Relaxed structures: PbS

Films of PbS with (001) faces were cut to different thicknesses. Each has the bulk's composition, and bare surfaces. The in-plane lattice was held at the bulk's, and all atoms relaxed.

The (001) surface of PbS (Fm-3m), 12.0 Å film, relaxed in PBE (VASP):
8
Lattice="4.2479 0 0 0 4.2479 0 0 0 22.013" pbc="T T F"
Pb 2.124 2.124 6.535
S 0 0 6.597
Pb 0 0 9.348
S 2.124 2.124 9.274
S 0 0 12.739
Pb 2.124 2.124 12.665
S 2.124 2.124 15.416
Pb 0 0 15.478
